Relaxed structures: MnCo4Al2In

In MnCo4Al2In, every In atom was replaced by Mg, Ga or Cd. Each began in the structure of MnCo4Al2In, and the atoms and the lattice relaxed within its symmetry.

MnCo4Al2In (Pmmm), spin-polarized, relaxed in r2SCAN (doubtful):
{"group": "Pmmm", "cell": {"a": 2.999, "b": 4.081, "c": 8.166}, "sites": [["Al", "2r", 0, 0.5, 0.2361], ["Co", "1f", 0.5, 0.5, 0], ["Co", "1h", 0.5, 0.5, 0.5], ["Co", "2s", 0.5, 0, 0.2401], ["In", "1c", 0, 0, 0.5], ["Mn", "1a", 0, 0, 0]]}

MnCo4Al2In (Pmmm), spin-polarized, relaxed in HSE06 (doubtful):
{"group": "Pmmm", "cell": {"a": 3.051, "b": 4.276, "c": 8.594}, "sites": [["Al", "2r", 0, 0.5, 0.2225], ["Co", "1f", 0.5, 0.5, 0], ["Co", "1h", 0.5, 0.5, 0.5], ["Co", "2s", 0.5, 0, 0.2421], ["In", "1c", 0, 0, 0.5], ["Mn", "1a", 0, 0, 0]]}

MnCo4MgAl2 (Pmmm), spin-polarized, relaxed in PBEsol:
{"group": "Pmmm", "cell": {"a": 2.862, "b": 4.027, "c": 8.027}, "sites": [["Al", "2r", 0, 0.5, 0.2476], ["Co", "1f", 0.5, 0.5, 0], ["Co", "1h", 0.5, 0.5, 0.5], ["Co", "2s", 0.5, 0, 0.2349], ["Mg", "1c", 0, 0, 0.5], ["Mn", "1a", 0, 0, 0]]}

MnCo4Al2Ga (Pmmm), spin-polarized, relaxed in PBEsol:
{"group": "Pmmm", "cell": {"a": 2.841, "b": 3.983, "c": 7.963}, "sites": [["Al", "2r", 0, 0.5, 0.2452], ["Co", "1f", 0.5, 0.5, 0], ["Co", "1h", 0.5, 0.5, 0.5], ["Co", "2s", 0.5, 0, 0.2488], ["Ga", "1c", 0, 0, 0.5], ["Mn", "1a", 0, 0, 0]]}

MnCo4Al2Cd (Pmmm), spin-polarized, relaxed in PBEsol:
{"group": "Pmmm", "cell": {"a": 2.887, "b": 4.092, "c": 8.107}, "sites": [["Al", "2r", 0, 0.5, 0.2427], ["Cd", "1c", 0, 0, 0.5], ["Co", "1f", 0.5, 0.5, 0], ["Co", "1h", 0.5, 0.5, 0.5], ["Co", "2s", 0.5, 0, 0.2313], ["Mn", "1a", 0, 0, 0]]}

MnCo4Al2Cd (Pmmm), held on the lattice of MnCo4Al2In, spin-polarized, relaxed in r2SCAN:
{"group": "Pmmm", "cell": {"a": 2.999, "b": 4.082, "c": 8.167}, "sites": [["Al", "2r", 0, 0.5, 0.2367], ["Cd", "1c", 0, 0, 0.5], ["Co", "1f", 0.5, 0.5, 0], ["Co", "1h", 0.5, 0.5, 0.5], ["Co", "2s", 0.5, 0, 0.2377], ["Mn", "1a", 0, 0, 0]]}

MnCo4Al2Cd (Pmmm), held on the lattice of MnCo4Al2In, spin-polarized, relaxed in PBEsol:
{"group": "Pmmm", "cell": {"a": 2.911, "b": 4.087, "c": 8.134}, "sites": [["Al", "2r", 0, 0.5, 0.2423], ["Cd", "1c", 0, 0, 0.5], ["Co", "1f", 0.5, 0.5, 0], ["Co", "1h", 0.5, 0.5, 0.5], ["Co", "2s", 0.5, 0, 0.2312], ["Mn", "1a", 0, 0, 0]]}

MnCo4Al2Cd (Pmmm), held on the lattice of MnCo4Al2In, spin-polarized, relaxed in HSE06 (doubtful):
{"group": "Pmmm", "cell": {"a": 3.059, "b": 4.237, "c": 8.463}, "sites": [["Al", "2r", 0, 0.5, 0.2294], ["Cd", "1c", 0, 0, 0.5], ["Co", "1f", 0.5, 0.5, 0], ["Co", "1h", 0.5, 0.5, 0.5], ["Co", "2s", 0.5, 0, 0.246], ["Mn", "1a", 0, 0, 0]]}
